Relaxed structures: SbNbS4

In SbNbS4, every Sb atom was replaced by P, Sc, As or In. Each began in the structure of SbNbS4, and the atoms and the lattice relaxed within its symmetry.

AsNbS4 (I-4), held on the lattice of SbNbS4, relaxed in PBEsol (VASP):
{"group": "I-4", "cell": {"a": 5.523, "c": 10.9}, "sites": [["As", "2a", 0, 0, 0], ["Nb", "2c", 0, 0.5, 0.25], ["S", "8g", 0.2383, 0.7412, 0.1292]]}
